Relaxed structures: YRhAu2

One point defect at a time was put into YRhAu2: Y-on-Au antisite (site 2 of 2); Rh-on-Au antisite (site 2 of 2); Xe interstitial. The perfect cell has 32 atoms. Its lattice was held, and the atoms relaxed.

YRhAu2 (I-4m2), relaxed in PBEsol:
{"group": "I-4m2", "cell": {"a": 4.16, "c": 8.236}, "sites": [["Au", "2b", 0, 0, 0.5], ["Au", "2d", 0, 0.5, 0.75], ["Rh", "2c", 0, 0.5, 0.25], ["Y", "2a", 0, 0, 0]]}

A neutral Y-on-Au antisite (site 2 of 2) in YRhAu2 (I-4m2), 32-atom cell, relaxed in r2SCAN:
{"group": "I-4m2", "cell": {"a": 8.405, "c": 16.613}, "sites": [["Au", "2c", 0, 0.5, 0.25], ["Au", "4e", 0, 0, 0.2495], ["Au", "8g", 0.2457, 0.2457, 0.5], ["Au", "8i", 0, 0.2563, 0.6231], ["Au", "8i", 0, 0.2576, 0.1255], ["Rh", "2a", 0, 0, 0], ["Rh", "2b", 0, 0, 0.5], ["Rh", "4f", 0, 0.5, 0.5011], ["Rh", "8h", 0.2459, 0.2541, 0.75], ["Y", "2d", 0, 0.5, 0.75], ["Y", "8i", 0, 0.2348, 0.8827], ["Y", "8i", 0, 0.2455, 0.374]]}

A neutral Y-on-Au antisite (site 2 of 2) in YRhAu2 (I-4m2), 32-atom cell, relaxed in PBEsol:
{"group": "I-4m2", "cell": {"a": 8.321, "c": 16.471}, "sites": [["Au", "2c", 0, 0.5, 0.25], ["Au", "4e", 0, 0, 0.2497], ["Au", "8g", 0.2464, 0.2464, 0.5], ["Au", "8i", 0, 0.2551, 0.6232], ["Au", "8i", 0, 0.2566, 0.1253], ["Rh", "2a", 0, 0, 0], ["Rh", "2b", 0, 0, 0.5], ["Rh", "4f", 0, 0.5, 0.5011], ["Rh", "8h", 0.2475, 0.2525, 0.75], ["Y", "2d", 0, 0.5, 0.75], ["Y", "8i", 0, 0.2359, 0.8819], ["Y", "8i", 0, 0.2463, 0.3743]]}

A neutral Rh-on-Au antisite (site 2 of 2) in YRhAu2 (I-4m2), 32-atom cell, relaxed in r2SCAN:
{"group": "I-4m2", "cell": {"a": 8.405, "c": 16.613}, "sites": [["Au", "2c", 0, 0.5, 0.25], ["Au", "4e", 0, 0, 0.2503], ["Au", "8g", 0.2485, 0.2485, 0], ["Au", "8i", 0, 0.2483, 0.1241], ["Au", "8i", 0, 0.2505, 0.6288], ["Rh", "2a", 0, 0, 0], ["Rh", "2b", 0, 0, 0.5], ["Rh", "2d", 0, 0.5, 0.75], ["Rh", "4f", 0, 0.5, 0.5003], ["Rh", "8h", 0.2472, 0.2528, 0.25], ["Y", "8i", 0, 0.2506, 0.3763], ["Y", "8i", 0, 0.2558, 0.8706]]}

A neutral Rh-on-Au antisite (site 2 of 2) in YRhAu2 (I-4m2), 32-atom cell, relaxed in PBEsol:
{"group": "I-4m2", "cell": {"a": 8.321, "c": 16.471}, "sites": [["Au", "2c", 0, 0.5, 0.25], ["Au", "4e", 0, 0, 0.2502], ["Au", "8g", 0.2489, 0.2489, 0], ["Au", "8i", 0, 0.2487, 0.1242], ["Au", "8i", 0, 0.2506, 0.6286], ["Rh", "2a", 0, 0, 0], ["Rh", "2b", 0, 0, 0.5], ["Rh", "2d", 0, 0.5, 0.75], ["Rh", "4f", 0, 0.5, 0.5004], ["Rh", "8h", 0.2476, 0.2524, 0.25], ["Y", "8i", 0, 0.2505, 0.3761], ["Y", "8i", 0, 0.2552, 0.8712]]}
